Relaxed structures: Y3PtAu2In3

One point defect at a time was put into Y3PtAu2In3: Y-on-In antisite; H interstitial. The perfect cell has 27 atoms. Its lattice was held, and the atoms relaxed.

Y3PtAu2In3 (P31m), relaxed in r2SCAN:
{"group": "P31m", "cell": {"a": 7.732, "c": 3.892}, "sites": [["Au", "2b", "1/3", "2/3", 0.5001], ["In", "3c", 0, 0.7436, 0.5], ["Pt", "1a", 0, 0, 0.9998], ["Y", "3c", 0, 0.4011, 0]]}

Y3PtAu2In3 (P31m), relaxed in PBEsol:
{"group": "P31m", "cell": {"a": 7.671, "c": 3.846}, "sites": [["Au", "2b", "1/3", "2/3", 0.4999], ["In", "3c", 0, 0.258, 0.5001], ["Pt", "1a", 0, 0, 0.0002], ["Y", "3c", 0, 0.5993, 0.9999]]}

Y3PtAu2In3 (P31m), relaxed in r2SCAN+D3(BJ)-ATM:
{"group": "P31m", "cell": {"a": 7.709, "c": 3.873}, "sites": [["Au", "2b", "1/3", "2/3", 0.5001], ["In", "3c", 0, 0.7431, 0.5], ["Pt", "1a", 0, 0, 0.9998], ["Y", "3c", 0, 0.4011, 0]]}

A neutral Y-on-In antisite in Y3PtAu2In3 (P31m), 27-atom cell, relaxed in r2SCAN:
27
Lattice="7.7318 0 3.8915 -3.8659 6.696 3.8915 -3.8659 -6.696 3.8915" pbc="T T T"
In -0.991 -1.69 1.915
In 1.959 0.013 1.915
Y -0.905 1.567 1.939
Y -2.21 -3.971 3.845
Y 4.544 -0.072 3.845
Y 1.565 -2.711 3.885
Y -2.36 4.087 3.889
Y -3.112 -0.068 3.964
Pt 0.037 -0.064 3.956
Y 1.615 2.661 3.964
In -5.713 0.023 5.777
In -1.006 1.742 5.75
Au -3.866 2.26 5.773
Au -0.025 4.478 5.773
In 2.837 4.959 5.777
In 2.845 -4.928 5.924
Au 0.007 -4.46 5.868
Au -3.872 -2.307 5.878
Au 3.858 -2.236 5.868
In -1.014 -1.716 5.926
In 1.993 0.02 5.926
Au 3.934 2.199 5.878
Y 1.502 -2.601 7.778
Y -3.085 0.048 7.767
Pt -0.054 0.093 7.813
Y 1.501 2.696 7.767
Pt 0.013 -0.022 11.573

A neutral Y-on-In antisite in Y3PtAu2In3 (P31m), 27-atom cell, relaxed in PBEsol:
27
Lattice="7.6712 0 3.8465 -3.8356 6.6435 3.8465 -3.8356 -6.6435 3.8465" pbc="T T T"
In -0.988 -1.683 1.894
In 1.951 0.014 1.894
Y -0.902 1.563 1.917
Y -2.197 -3.947 3.8
Y 1.55 -2.684 3.839
Y 4.517 -0.07 3.8
Y -2.343 4.058 3.845
Y -3.073 -0.07 3.917
Pt 0.036 -0.062 3.917
Y 1.597 2.627 3.917
In -5.658 0.024 5.709
In -1.003 1.738 5.692
Au -3.834 2.243 5.699
Au -0.025 4.442 5.699
In 2.808 4.912 5.709
In 2.818 -4.88 5.844
Au 0.006 -4.426 5.803
Au -3.843 -2.279 5.815
Au 3.83 -2.218 5.803
Au 3.895 2.188 5.815
In -1.013 -1.72 5.859
In 1.996 0.018 5.859
Y 1.49 -2.58 7.685
Y -3.061 0.05 7.678
Pt -0.048 0.084 7.718
Y 1.487 2.676 7.678
Pt 0.011 -0.019 11.438

A neutral Y-on-In antisite in Y3PtAu2In3 (P31m), 27-atom cell, relaxed in r2SCAN+D3(BJ)-ATM:
27
Lattice="7.7088 0 3.8734 -3.8544 6.676 3.8734 -3.8544 -6.676 3.8734" pbc="T T T"
In -0.988 -1.686 1.904
In 1.954 0.012 1.904
Y -0.904 1.566 1.929
Y -2.203 -3.959 3.828
Y 4.53 -0.071 3.828
Y 1.561 -2.703 3.868
Y -3.097 -0.068 3.944
Pt 0.038 -0.065 3.939
Y 1.608 2.648 3.944
Y -2.352 4.074 3.869
In -5.691 0.023 5.748
In -1.004 1.739 5.724
Au -3.854 2.254 5.743
Au -0.025 4.464 5.743
In 2.826 4.94 5.748
Au 0.006 -4.447 5.842
Au 3.848 -2.229 5.842
In 2.833 -4.908 5.897
Au -3.859 -2.299 5.852
In -1.012 -1.714 5.902
In 1.991 0.019 5.902
Au 3.92 2.193 5.852
Y 1.498 -2.595 7.743
Y -3.077 0.049 7.73
Y 1.496 2.69 7.73
Pt -0.054 0.094 7.78
Pt 0.012 -0.021 11.514

A neutral H interstitial in Y3PtAu2In3 (P31m), 27-atom cell, relaxed in r2SCAN:
{"group": "R3", "cell": {"a": 13.392, "c": 11.675}, "sites": [["Au", "3a", 0, 0, 0.1666], ["Au", "3a", 0, 0, 0.4967], ["Au", "3a", 0, 0, 0.8248], ["Au", "9b", 0.0003, 0.6668, 0.8294], ["H", "3a", 0, 0, 0.996], ["In", "9b", 0.1704, 0.4186, 0.1631], ["In", "9b", 0.1708, 0.4187, 0.4948], ["In", "9b", 0.1709, 0.4187, 0.8305], ["Pt", "9b", 0.001, 0.3342, 0.6628], ["Y", "9b", 0.0658, 0.8659, 0.33], ["Y", "9b", 0.0662, 0.8652, 0.6621], ["Y", "9b", 0.0668, 0.8659, 0.9962]]}

A neutral H interstitial in Y3PtAu2In3 (P31m), 27-atom cell, relaxed in PBEsol:
{"group": "R3", "cell": {"a": 13.287, "c": 11.539}, "sites": [["Au", "3a", 0, 0, 0.1674], ["Au", "3a", 0, 0, 0.5099], ["Au", "3a", 0, 0, 0.8399], ["Au", "9b", 0.0004, 0.6669, 0.1725], ["H", "3a", 0, 0, 0.339], ["In", "9b", 0.1714, 0.4189, 0.5062], ["In", "9b", 0.172, 0.4193, 0.1733], ["In", "9b", 0.172, 0.4194, 0.838], ["Pt", "9b", 0.0008, 0.3341, 0.0059], ["Y", "9b", 0.066, 0.8662, 0.6733], ["Y", "9b", 0.0665, 0.8655, 0.0049], ["Y", "9b", 0.067, 0.8661, 0.3391]]}

A neutral H interstitial in Y3PtAu2In3 (P31m), 27-atom cell, relaxed in r2SCAN+D3(BJ)-ATM:
{"group": "R3", "cell": {"a": 13.352, "c": 11.62}, "sites": [["Au", "3a", 0, 0, 0.1676], ["Au", "3a", 0, 0, 0.5098], ["Au", "3a", 0, 0, 0.8398], ["Au", "9b", 0.0004, 0.6669, 0.1725], ["H", "3a", 0, 0, 0.339], ["In", "9b", 0.1706, 0.4186, 0.5062], ["In", "9b", 0.1711, 0.4189, 0.8378], ["In", "9b", 0.1712, 0.4188, 0.1735], ["Pt", "9b", 0.001, 0.3342, 0.0058], ["Y", "9b", 0.0658, 0.8659, 0.6731], ["Y", "9b", 0.0662, 0.8652, 0.0051], ["Y", "9b", 0.0668, 0.8659, 0.3392]]}
